Relaxed structures: Au4InSn5

In Au4InSn5, one Au atom in 20 (next to 2 In and 4 Sn) was replaced by Li or Ag. All runs used one cell of 50 atoms, in which the atoms and the lattice relaxed.

Au4InSn5 (C2/m), relaxed in PBEsol:
{"group": "C2/m", "cell": {"a": 8.519, "b": 15.639, "c": 4.355, "beta": 120.56}, "sites": [["Au", "4g", 0, 0.2949, 0], ["Au", "4i", 0.2342, 0, 0.2353], ["In", "2c", 0, 0, 0.5], ["Sn", "2b", 0, 0.5, 0], ["Sn", "8j", 0.2242, 0.3284, 0.7226]]}

Au4InSn5 (C2/m), relaxed in r2SCAN:
{"group": "C2/m", "cell": {"a": 8.618, "b": 15.697, "c": 4.383, "beta": 120.55}, "sites": [["Au", "4g", 0, 0.2931, 0], ["Au", "4i", 0.2355, 0, 0.2338], ["In", "2c", 0, 0, 0.5], ["Sn", "2b", 0, 0.5, 0], ["Sn", "8j", 0.2208, 0.3279, 0.7213]]}

Au4InSn5 (C2/m), relaxed in HSE06:
{"group": "C2/m", "cell": {"a": 8.615, "b": 15.598, "c": 4.435, "beta": 120.57}, "sites": [["Au", "4g", 0, 0.2914, 0], ["Au", "4i", 0.2334, 0, 0.2314], ["In", "2c", 0, 0, 0.5], ["Sn", "2b", 0, 0.5, 0], ["Sn", "8j", 0.2165, 0.3275, 0.7151]]}

Li substituting for Au (next to 2 In and 4 Sn) in Au4InSn5 (C2/m), 1 in 20, relaxed in PBEsol (doubtful: the result may have an error that comes from the set-up or the analysis):
50
Lattice="-6.4667 -3.6623 -7.8146 -6.4667 -3.6623 7.8146 -8.6556 7.3833 0" pbc="T T T"
Sn -6.567 -1.622 -5.215
Sn -15.167 1.783 -5.164
Sn -10.859 -1.598 -5.098
Sn -10.86 1.717 -5.14
Au -13.035 0.082 -4.607
Au -8.691 0.056 -4.569
Au -10.848 -3.629 -3.152
Au -6.543 -3.604 -3.199
Au -10.833 3.752 -3.19
Sn -13.014 -1.951 -2.689
Sn -8.68 -1.954 -2.651
Sn -4.37 -1.966 -2.712
Sn -17.329 2.086 -2.676
Sn -13.024 2.121 -2.695
Sn -8.698 2.076 -2.656
Li -12.256 -6.115 0
Sn -14.564 -4.093 0
Sn -6.705 -3.57 0
Sn -10.657 -3.378 0
Au -16.715 -2.373 0
Au -4.319 -1.918 0
Au -13.037 -1.686 0
Au -8.652 -1.369 0
In -18.802 -0.571 0
In -2.247 -0.049 0
In -15.221 0.061 0
In -6.242 0.067 0
In -11.031 0.176 0
Au -8.637 1.56 0
Au -17.44 1.798 0
Au -13.126 1.977 0
Au -4.217 1.956 0
Sn -6.627 3.594 0
Sn -10.682 3.714 0
Au -8.533 5.913 0
Sn -13.014 -1.951 2.689
Sn -8.68 -1.954 2.651
Sn -4.37 -1.966 2.712
Sn -17.329 2.086 2.676
Sn -13.024 2.121 2.695
Sn -8.698 2.076 2.656
Au -10.848 -3.629 3.152
Au -6.543 -3.604 3.199
Au -10.833 3.752 3.19
Au -13.035 0.082 4.607
Au -8.691 0.056 4.569
Sn -10.859 -1.598 5.098
Sn -10.86 1.717 5.14
Sn -6.567 -1.622 5.215
Sn -15.167 1.783 5.164

Li substituting for Au (next to 2 In and 4 Sn) in Au4InSn5 (C2/m), 1 in 20, relaxed in r2SCAN (doubtful: the result may have an error that comes from the set-up or the analysis):
50
Lattice="-6.5495 -3.7156 -7.8406 -6.5495 -3.7156 7.8406 -8.7478 7.4579 0" pbc="T T T"
Sn -6.605 -1.593 -5.214
Sn -15.323 1.734 -5.166
Sn -10.95 -1.59 -5.109
Sn -10.942 1.667 -5.116
Au -13.158 0.062 -4.583
Au -8.752 0.041 -4.523
Au -10.944 -3.684 -3.223
Au -6.598 -3.666 -3.244
Au -10.941 3.776 -3.229
Sn -13.138 -2.034 -2.71
Sn -8.753 -2.039 -2.676
Sn -4.41 -2.042 -2.725
Sn -17.508 2.115 -2.699
Sn -8.765 2.131 -2.674
Sn -13.15 2.151 -2.705
Li -12.814 -6.232 0
Sn -14.974 -4.008 0
Sn -6.691 -3.66 0
Sn -10.784 -3.538 0
Au -17.137 -2.197 0
Au -4.437 -1.889 0
Au -13.126 -1.772 0
Au -8.754 -1.534 0
In -19.2 -0.384 0
In -2.36 -0.075 0
In -15.324 -0.014 0
In -11.071 0.086 0
In -6.436 0.055 0
Au -8.764 1.644 0
Au -17.495 1.791 0
Au -13.2 1.882 0
Au -4.358 1.91 0
Sn -10.867 3.744 0
Sn -6.688 3.677 0
Au -8.697 5.936 0
Sn -13.138 -2.034 2.71
Sn -8.753 -2.039 2.676
Sn -4.41 -2.042 2.725
Sn -17.508 2.115 2.699
Sn -8.765 2.131 2.674
Sn -13.15 2.151 2.705
Au -10.944 -3.684 3.223
Au -6.598 -3.666 3.244
Au -10.941 3.776 3.229
Au -8.752 0.041 4.523
Au -13.158 0.062 4.583
Sn -10.95 -1.59 5.109
Sn -10.942 1.667 5.116
Sn -6.605 -1.593 5.214
Sn -15.323 1.734 5.166

Li substituting for Au (next to 2 In and 4 Sn) in Au4InSn5 (C2/m), 1 in 20, relaxed in HSE06 (doubtful: the result may have an error that comes from the set-up or the analysis):
50
Lattice="-6.5657 -3.6963 -7.7994 -6.5657 -3.6963 7.7994 -8.826 7.5189 0" pbc="T T T"
Sn -6.671 -1.546 -5.19
Sn -11.025 -1.525 -5.073
Sn -11.012 1.702 -5.091
Sn -15.41 1.787 -5.137
Au -13.236 0.126 -4.533
Au -8.818 0.083 -4.476
Au -6.635 -3.641 -3.256
Au -11.024 3.84 -3.253
Au -11.012 -3.645 -3.222
Sn -13.208 -1.997 -2.7
Sn -8.799 -2.026 -2.655
Sn -4.422 -2.048 -2.716
Sn -17.639 2.236 -2.687
Sn -8.844 2.203 -2.659
Sn -13.253 2.252 -2.7
Li -12.585 -6.177 0
Sn -14.906 -4.057 0
Sn -6.777 -3.602 0
Sn -10.826 -3.416 0
Au -17.058 -2.258 0
Au -4.41 -1.88 0
Au -13.251 -1.683 0
Au -8.802 -1.402 0
In -19.163 -0.462 0
In -2.285 -0.059 0
In -15.464 0.113 0
In -6.411 0.084 0
In -11.198 0.176 0
Au -8.819 1.625 0
Au -17.7 1.883 0
Au -4.325 1.945 0
Au -13.334 1.994 0
Sn -6.749 3.651 0
Sn -10.918 3.803 0
Au -8.699 6.002 0
Sn -13.208 -1.997 2.7
Sn -8.799 -2.026 2.655
Sn -4.422 -2.048 2.716
Sn -17.639 2.236 2.687
Sn -8.844 2.203 2.659
Sn -13.253 2.252 2.7
Au -11.012 -3.645 3.222
Au -6.635 -3.641 3.256
Au -11.024 3.84 3.253
Au -13.236 0.126 4.533
Au -8.818 0.083 4.476
Sn -11.025 -1.525 5.073
Sn -11.012 1.702 5.091
Sn -15.41 1.787 5.137
Sn -6.671 -1.546 5.19

Ag substituting for Au (next to 2 In and 4 Sn) in Au4InSn5 (C2/m), 1 in 20, relaxed in PBEsol (doubtful: the result may have an error that comes from the set-up or the analysis):
50
Lattice="-6.5334 -3.6917 -7.8226 -6.5334 -3.6917 7.8226 -8.6705 7.3119 0" pbc="T T T"
Sn -6.504 -1.664 -5.176
Sn -15.227 1.638 -5.157
Sn -10.869 -1.659 -5.116
Sn -10.869 1.603 -5.117
Au -13.07 -0.022 -4.607
Au -8.674 -0.029 -4.599
Au -10.874 -3.693 -3.204
Au -6.556 -3.665 -3.205
Au -10.833 3.642 -3.2
Sn -13.058 -2.052 -2.687
Sn -8.716 -2.033 -2.659
Sn -4.366 -2.034 -2.708
Sn -17.373 1.963 -2.685
Sn -13.034 2.014 -2.695
Sn -8.67 1.988 -2.665
Ag -13.013 -5.977 0
Sn -15.068 -3.829 0
Sn -10.843 -3.676 0
Sn -6.676 -3.639 0
Au -17.287 -2.022 0
Au -4.393 -1.946 0
Au -13.057 -1.793 0
Au -8.74 -1.565 0
In -19.355 -0.205 0
In -15.222 -0.073 0
In -11.009 0.033 0
In -6.373 -0.017 0
In -2.395 -0.045 0
Au -8.673 1.535 0
Au -17.364 1.678 0
Au -13.104 1.826 0
Au -4.364 1.901 0
Sn -10.728 3.623 0
Sn -6.663 3.658 0
Au -8.71 5.781 0
Sn -13.058 -2.052 2.687
Sn -8.716 -2.033 2.659
Sn -4.366 -2.034 2.708
Sn -17.373 1.963 2.685
Sn -13.034 2.014 2.695
Sn -8.67 1.988 2.665
Au -10.874 -3.693 3.204
Au -6.556 -3.665 3.205
Au -10.833 3.642 3.2
Au -13.07 -0.022 4.607
Au -8.674 -0.029 4.599
Sn -10.869 -1.659 5.116
Sn -10.869 1.603 5.117
Sn -6.504 -1.664 5.176
Sn -15.227 1.638 5.157

Ag substituting for Au (next to 2 In and 4 Sn) in Au4InSn5 (C2/m), 1 in 20, relaxed in r2SCAN (doubtful: the result may have an error that comes from the set-up or the analysis):
50
Lattice="-6.5758 -3.7184 -7.8493 -6.5758 -3.7184 7.8493 -8.7604 7.4243 0" pbc="T T T"
Sn -6.566 -1.641 -5.154
Sn -15.343 1.66 -5.163
Sn -10.958 -1.625 -5.138
Sn -10.952 1.635 -5.134
Au -13.161 0.012 -4.594
Au -8.755 0 -4.58
Au -10.954 -3.713 -3.26
Au -6.584 -3.713 -3.235
Au -10.943 3.722 -3.239
Sn -13.149 -2.077 -2.706
Sn -8.77 -2.077 -2.696
Sn -4.395 -2.076 -2.712
Sn -17.527 2.065 -2.704
Sn -13.14 2.085 -2.703
Sn -8.756 2.081 -2.694
Ag -13.13 -5.909 0
Sn -15.286 -3.776 0
Sn -10.944 -3.733 0
Sn -6.621 -3.724 0
Au -17.443 -1.862 0
Au -13.141 -1.782 0
Au -4.457 -1.842 0
Au -8.796 -1.737 0
In -19.568 -0.088 0
In -15.309 -0.017 0
In -10.988 0.001 0
In -6.566 -0.005 0
In -2.359 -0.038 0
Au -17.485 1.748 0
Au -8.77 1.714 0
Au -13.134 1.789 0
Au -4.434 1.822 0
Sn -10.898 3.731 0
Sn -6.642 3.742 0
Au -8.784 5.838 0
Sn -13.149 -2.077 2.706
Sn -8.77 -2.077 2.696
Sn -4.395 -2.076 2.712
Sn -17.527 2.065 2.704
Sn -13.14 2.085 2.703
Sn -8.756 2.081 2.694
Au -6.584 -3.713 3.235
Au -10.943 3.722 3.239
Au -10.954 -3.713 3.26
Au -13.161 0.012 4.594
Au -8.755 0 4.58
Sn -10.958 -1.625 5.138
Sn -10.952 1.635 5.134
Sn -6.566 -1.641 5.154
Sn -15.343 1.66 5.163

Ag substituting for Au (next to 2 In and 4 Sn) in Au4InSn5 (C2/m), 1 in 20, relaxed in HSE06 (doubtful: the result may have an error that comes from the set-up or the analysis):
50
Lattice="-6.6317 -3.7128 -7.8043 -6.6317 -3.7128 7.8043 -8.8554 7.4497 0" pbc="T T T"
Sn -11.058 -1.578 -5.099
Sn -6.63 -1.589 -5.129
Sn -11.056 1.624 -5.098
Sn -15.486 1.661 -5.129
Au -13.287 0.034 -4.539
Au -8.837 0.019 -4.521
Au -11.046 -3.694 -3.266
Au -11.047 3.745 -3.254
Au -6.653 -3.7 -3.248
Sn -13.265 -2.083 -2.698
Sn -8.845 -2.085 -2.673
Sn -4.431 -2.104 -2.714
Sn -17.703 2.126 -2.691
Sn -13.276 2.15 -2.702
Sn -8.847 2.127 -2.673
Ag -13.249 -5.963 0
Sn -15.401 -3.762 0
Sn -10.996 -3.674 0
Sn -6.756 -3.69 0
Au -4.502 -1.916 0
Au -17.577 -1.848 0
Au -13.272 -1.762 0
Au -8.878 -1.604 0
In -19.736 -0.1 0
In -2.421 -0.083 0
In -15.441 0.027 0
In -11.158 0.049 0
In -6.55 0.006 0
Au -8.843 1.632 0
Au -17.669 1.752 0
Au -13.288 1.876 0
Au -4.447 1.853 0
Sn -10.951 3.726 0
Sn -6.74 3.727 0
Au -8.878 5.875 0
Sn -13.265 -2.083 2.698
Sn -8.845 -2.085 2.673
Sn -4.431 -2.104 2.714
Sn -17.703 2.126 2.691
Sn -13.276 2.15 2.702
Sn -8.847 2.127 2.673
Au -6.653 -3.7 3.248
Au -11.046 -3.694 3.266
Au -11.047 3.745 3.254
Au -13.287 0.034 4.539
Au -8.837 0.019 4.521
Sn -11.058 -1.578 5.099
Sn -6.63 -1.589 5.129
Sn -11.056 1.624 5.098
Sn -15.486 1.661 5.129
